Relaxed structures: Ba3ScHf2O9

In Ba3ScHf2O9, one Hf atom in 4 was replaced by Zr, Nb or Sn. All runs used one cell of 30 atoms, in which the atoms and the lattice relaxed.

Ba3ScHf2O9 (P-3m1), relaxed in HSE06:
{"group": "P-3m1", "cell": {"a": 5.908, "c": 7.241}, "sites": [["Ba", "1a", 0, 0, 0], ["Ba", "2d", "1/3", "2/3", 0.6624], ["Hf", "2d", "1/3", "2/3", 0.1688], ["O", "3e", 0, 0.5, 0], ["O", "6i", 0.1678, 0.3356, 0.3317], ["Sc", "1b", 0, 0, 0.5]]}

Ba3ScHf2O9 (P-3m1), relaxed in HSEsol:
{"group": "P-3m1", "cell": {"a": 5.858, "c": 7.181}, "sites": [["Ba", "1a", 0, 0, 0], ["Ba", "2d", "1/3", "2/3", 0.6623], ["Hf", "2d", "1/3", "2/3", 0.1687], ["O", "3e", 0, 0.5, 0], ["O", "6i", 0.1676, 0.3351, 0.3319], ["Sc", "1b", 0, 0, 0.5]]}

Zr substituting for Hf in Ba3ScHf2O9 (P-3m1), 1 in 4, relaxed in r2SCAN:
30
Lattice="5.9182 0 0 -2.9591 5.1254 0 0 0 14.511" pbc="T T T"
Ba 0 0 -0.001
Hf 2.959 1.708 1.22
O 1.491 0.861 2.398
O 4.427 0.861 2.398
Ba 0 3.417 2.445
O 2.959 3.403 2.398
Sc 0 0 3.618
O 0 1.713 4.841
Ba 2.959 1.708 4.804
O -1.475 4.269 4.841
O 1.475 4.269 4.841
Zr 0 3.417 6.028
Ba 0 0 7.257
O 2.959 0.008 7.265
O 1.486 2.559 7.265
O 4.432 2.559 7.265
Hf 2.959 1.708 8.489
O 1.489 0.86 9.669
O 4.429 0.86 9.669
Ba 0 3.417 9.707
O 2.959 3.406 9.669
Sc 0 0 10.886
O 0 1.721 12.109
Ba 2.959 1.708 12.065
O -1.469 4.265 12.109
O 1.469 4.265 12.109
Hf 0 3.417 13.289
O 2.959 0 14.508
O -1.479 2.563 14.508
O 1.479 2.563 14.508

Zr substituting for Hf in Ba3ScHf2O9 (P-3m1), 1 in 4, relaxed in PBEsol:
30
Lattice="5.8833 0 0 -2.9416 5.0951 0 0 0 14.4265" pbc="T T T"
Ba 0 0 -0.001
Hf 2.942 1.698 1.216
O 1.479 0.854 2.388
O 4.404 0.854 2.388
Ba 0 3.397 2.433
O 2.942 3.387 2.388
Sc 0 0 3.599
O 0 1.701 4.811
Ba 2.942 1.698 4.776
O -1.469 4.245 4.811
O 1.469 4.245 4.811
Zr 0 3.397 5.991
Ba 0 0 7.214
O 2.942 0.006 7.221
O 1.476 2.544 7.221
O 4.407 2.544 7.221
Hf 2.942 1.698 8.44
O 1.477 0.853 9.614
O 4.406 0.853 9.614
O 2.942 3.389 9.614
Ba 0 3.397 9.651
Sc 0 0 10.822
O 0 1.707 12.034
Ba 2.942 1.698 11.993
O -1.463 4.241 12.034
O 1.463 4.241 12.034
Hf 0 3.397 13.209
O 2.942 0 14.424
O -1.471 2.548 14.424
O 1.471 2.548 14.424

Zr substituting for Hf in Ba3ScHf2O9 (P-3m1), 1 in 4, relaxed in HSE06:
30
Lattice="5.9118 0 0 -2.9559 5.1197 0 0 0 14.4916" pbc="T T T"
O 2.956 0 -0.001
O -1.478 2.56 -0.001
O 1.478 2.56 -0.001
Hf 2.956 1.707 1.221
O 1.489 0.859 2.4
O 4.423 0.859 2.4
Ba 0 3.413 2.442
O 2.956 3.401 2.4
Sc 0 0 3.616
O 0 1.714 4.837
Ba 2.956 1.707 4.798
O -1.472 4.263 4.837
O 1.472 4.263 4.837
Zr 0 3.413 6.019
Ba 0 0 7.247
O 2.956 0.005 7.251
O 1.482 2.558 7.251
O 4.43 2.558 7.251
Hf 2.956 1.707 8.476
O 1.487 0.859 9.654
O 4.425 0.859 9.654
Ba 0 3.413 9.695
O 2.956 3.403 9.654
Sc 0 0 10.871
Ba 2.956 1.707 12.048
O 0 1.718 12.09
O -1.468 4.261 12.09
O 1.468 4.261 12.09
Hf 0 3.413 13.269
Ba 0 0 14.49

Nb substituting for Hf in Ba3ScHf2O9 (P-3m1), 1 in 4, relaxed in r2SCAN:
30
Lattice="5.8834 0 0 -2.9417 5.0952 0 0 0 14.432" pbc="T T T"
O -1.47 2.548 0.018
O 1.47 2.548 0.018
O 0 5.094 0.018
Hf 2.942 1.698 1.232
O 1.48 0.854 2.437
O 4.404 0.854 2.437
Ba 0 3.397 2.414
O 2.942 3.386 2.437
Sc 0 0 3.589
Ba 2.942 1.698 4.784
O 0 1.76 4.882
O -1.418 4.215 4.882
O 1.418 4.215 4.882
Nb 0 3.397 5.975
Ba 0 0 7.227
O -1.435 2.568 7.168
O 1.435 2.568 7.168
O 0 5.054 7.168
Hf 2.942 1.698 8.432
O 1.482 0.856 9.568
O 4.401 0.856 9.568
Ba 0 3.397 9.642
O 2.942 3.384 9.568
Sc 0 0 10.81
O 0 1.708 12.032
Ba 2.942 1.698 11.996
O -1.462 4.241 12.032
O 1.462 4.241 12.032
Hf 0 3.397 13.213
Ba 0 0 14.423

Nb substituting for Hf in Ba3ScHf2O9 (P-3m1), 1 in 4, relaxed in PBEsol:
30
Lattice="5.8497 0 0 -2.9248 5.066 0 0 0 14.3518" pbc="T T T"
O -1.461 2.534 0.019
O 1.461 2.534 0.019
O 0 5.064 0.019
Hf 2.925 1.689 1.226
O 1.47 0.849 2.43
O 4.38 0.849 2.43
Ba 0 3.377 2.4
O 2.925 3.369 2.43
Sc 0 0 3.575
Ba 2.925 1.689 4.754
O 0 1.743 4.852
O -1.415 4.194 4.852
O 1.415 4.194 4.852
Nb 0 3.377 5.942
O -1.427 2.553 7.127
O 1.427 2.553 7.127
O 0 5.025 7.127
Ba 0 0 7.189
Hf 2.925 1.689 8.384
O 1.469 0.848 9.515
O 4.381 0.848 9.515
O 2.925 3.37 9.515
Ba 0 3.377 9.591
Sc 0 0 10.749
Ba 2.925 1.689 11.927
O 0 1.695 11.961
O -1.457 4.219 11.961
O 1.457 4.219 11.961
Hf 0 3.377 13.137
Ba 0 0 14.341

Nb substituting for Hf in Ba3ScHf2O9 (P-3m1), 1 in 4, relaxed in HSE06:
30
Lattice="5.8749 0 0 -2.9374 5.0878 0 0 0 14.4116" pbc="T T T"
O -1.468 2.545 0.018
O 1.468 2.545 0.018
O 0 5.086 0.018
Hf 2.937 1.696 1.236
O 1.477 0.853 2.439
O 4.398 0.853 2.439
Ba 0 3.392 2.414
O 2.937 3.383 2.439
Sc 0 0 3.585
Ba 2.937 1.696 4.778
O 0 1.763 4.881
O -1.411 4.206 4.881
O 1.411 4.206 4.881
Nb 0 3.392 5.963
Ba 0 0 7.216
O -1.428 2.567 7.154
O 1.428 2.567 7.154
O 0 5.041 7.154
Hf 2.937 1.696 8.415
O 1.48 0.854 9.553
O 4.395 0.854 9.553
Ba 0 3.392 9.621
O 2.937 3.379 9.553
Sc 0 0 10.79
O 0 1.704 12.012
Ba 2.937 1.696 11.974
O -1.461 4.236 12.012
O 1.461 4.236 12.012
Hf 0 3.392 13.194
Ba 0 0 14.404

Sn substituting for Hf in Ba3ScHf2O9 (P-3m1), 1 in 4, relaxed in r2SCAN:
30
Lattice="5.9004 0 0 -2.9502 5.1099 0 0 0 14.467" pbc="T T T"
Ba 0 0 0.006
O 2.95 0.001 0.001
O 1.476 2.554 0.001
O 4.424 2.554 0.001
Hf 2.95 1.703 1.227
O 1.482 0.856 2.405
O 4.418 0.856 2.405
O 2.95 3.399 2.405
Ba 0 3.407 2.469
Sc 0 0 3.634
O 0 1.721 4.843
Ba 2.95 1.703 4.806
O -1.46 4.25 4.843
O 1.46 4.25 4.843
Sn 0 3.407 6.026
Ba 0 0 7.214
O -1.466 2.56 7.224
O 1.466 2.56 7.224
O 0 5.1 7.224
Hf 2.95 1.703 8.439
O 1.49 0.86 9.622
O 4.41 0.86 9.622
O 2.95 3.389 9.622
Ba 0 3.407 9.66
Sc 0 0 10.84
Ba 2.95 1.703 12.02
O 0 1.714 12.065
O -1.466 4.253 12.065
O 1.466 4.253 12.065
Hf 0 3.407 13.249

Sn substituting for Hf in Ba3ScHf2O9 (P-3m1), 1 in 4, relaxed in PBEsol:
30
Lattice="5.8689 0 0 -2.9344 5.0826 0 0 0 14.3915" pbc="T T T"
Ba 0 0 0.005
O 2.934 0.001 0.001
O 1.468 2.541 0.001
O 4.4 2.541 0.001
Hf 2.934 1.694 1.222
O 1.471 0.849 2.393
O 4.398 0.849 2.393
O 2.934 3.385 2.393
Ba 0 3.388 2.455
Sc 0 0 3.613
O 0 1.705 4.81
Ba 2.934 1.694 4.778
O -1.458 4.23 4.81
O 1.458 4.23 4.81
Sn 0 3.388 5.991
Ba 0 0 7.178
O -1.462 2.544 7.191
O 1.462 2.544 7.191
O 0 5.076 7.191
Hf 2.934 1.694 8.399
O 1.479 0.854 9.578
O 4.39 0.854 9.578
Ba 0 3.388 9.614
O 2.934 3.374 9.578
Sc 0 0 10.784
O 0 1.702 12
Ba 2.934 1.694 11.956
O -1.461 4.232 12
O 1.461 4.232 12
Hf 0 3.388 13.178

Sn substituting for Hf in Ba3ScHf2O9 (P-3m1), 1 in 4, relaxed in HSE06:
30
Lattice="5.8945 0 0 -2.9472 5.1048 0 0 0 14.4486" pbc="T T T"
Ba 0 0 0.009
O 2.947 0.002 0.001
O 1.475 2.552 0.001
O 4.419 2.552 0.001
Hf 2.947 1.702 1.227
O 1.479 0.854 2.404
O 4.415 0.854 2.404
O 2.947 3.396 2.404
Ba 0 3.403 2.479
Sc 0 0 3.634
O 0 1.72 4.838
Ba 2.947 1.702 4.804
O -1.457 4.245 4.838
O 1.457 4.245 4.838
Sn 0 3.403 6.016
Ba 0 0 7.197
O -1.463 2.559 7.213
O 1.463 2.559 7.213
O 0 5.093 7.213
Hf 2.947 1.702 8.426
O 1.488 0.859 9.61
O 4.406 0.859 9.61
Ba 0 3.403 9.639
O 2.947 3.386 9.61
Sc 0 0 10.825
O 0 1.711 12.048
Ba 2.947 1.702 12
O -1.465 4.249 12.048
O 1.465 4.249 12.048
Hf 0 3.403 13.231

Sn substituting for Hf in Ba3ScHf2O9 (P-3m1), 1 in 4, relaxed in HSEsol:
30
Lattice="5.8447 0 0 -2.9223 5.0616 0 0 0 14.3277" pbc="T T T"
Ba 0 0 0.009
O 2.922 0.002 0.001
O 1.463 2.53 0.001
O 4.382 2.53 0.001
Hf 2.922 1.687 1.217
O 1.465 0.846 2.386
O 4.38 0.846 2.386
O 2.922 3.37 2.386
Ba 0 3.374 2.457
Sc 0 0 3.608
O 0 1.704 4.796
Ba 2.922 1.687 4.762
O -1.447 4.21 4.796
O 1.447 4.21 4.796
Sn 0 3.374 5.965
Ba 0 0 7.138
O -1.451 2.537 7.153
O 1.451 2.537 7.153
O 0 5.049 7.153
Hf 2.922 1.687 8.351
O 1.474 0.851 9.531
O 4.371 0.851 9.531
O 2.922 3.36 9.531
Ba 0 3.374 9.559
Sc 0 0 10.733
O 0 1.695 11.946
Ba 2.922 1.687 11.899
O -1.455 4.214 11.946
O 1.455 4.214 11.946
Hf 0 3.374 13.12
